Cubic Gd3Ni8Sb4 from first principles

The starting structure is that of Ho3Pd8Sb4 (Fm-3m), with Ho replaced by Gd, and Pd replaced by Ni.

Method
VASP relaxed the atoms and the lattice in PBE+U, with PBE PAW potentials (Ni_pv, Sb, Gd), a 520 eV cutoff, Gaussian smearing of 0.1 eV, U = 6 eV on Gd f and 4×4×4 k-points along the computed cell's own vectors. The spins are collinear and spin–orbit coupling is left out, so no moment has an orbital part. An atom's moment is the part within a sphere round it, so the atoms' moments needn't add up to the cell's. In a test, a search of spin orders like the one below ended with antiparallel spins for three in four known antiferromagnets, and with parallel ones for seven in eight ferromagnets.

Computing times, on virtual CPUs of a shared server
Method | k-points | Work | Runs | Total CPU time
PBE+U (VASP) | 4×4×4 | 1 cell of 30 atoms, relaxed | 4 | 43 h
A total includes any relaxation, mostly from another method's geometry, and further runs for band edges, spin states, other properties or references, whose cells and meshes can differ.

The PBE+U formation energy is against the pure elements, each relaxed by the same method, and has no fitted corrections. In a test on known compounds, such values lay typically 0.05 eV per atom from measured enthalpies, and over 0.18 in one case of ten. It doesn't show whether the crystal is stable against other compounds.

Structure
The crystal is cubic, Fm-3m (No. 225), with a = 12.684 Å. These and the sites are of the conventional cell, and the computed one has 30 atoms.

Element | Site | Position | Spin moment in PBE+U (μB)
Ni | 32f | 0.1246, 0.1246, 0.3754 | 0.03
Ni | 32f | 0.1762, 0.1762, 0.1762 | 0.11
Sb | 4b | 0, 0, 1/2 | −0.01
Sb | 24d | 0, 1/4, 1/4 | 0.00
Sb | 4a | 0, 0, 0 | −0.04
Gd | 24e | 0, 0, 0.2302 | 6.91

Results
Net spin moment of the 30-atom cell: PBE+U gives 44.28 μB
Formation energy: PBE+U gives −0.469 eV/atom
Volume: PBE+U gives 17.01 Å³ per atom

In PBE+U the state given has parallel spins, and no gap or one of under 0.1 eV. Its spins started with sizes of 1.5 μB on Ni and 7 μB on Gd. The crystal was first relaxed from a start with the spin of Gd opposed to those of the 3d metals, and two other patterns of signs were then tried at that geometry. The first state is the one given. The nearest other had antiparallel spins that cancel, and lay within 1 meV per atom of Gd of it, above or below. So small a difference leaves the true order open. The relaxation kept the symmetry of the atoms and their starting spins. Any distortions of under 0.02 Å were then averaged out.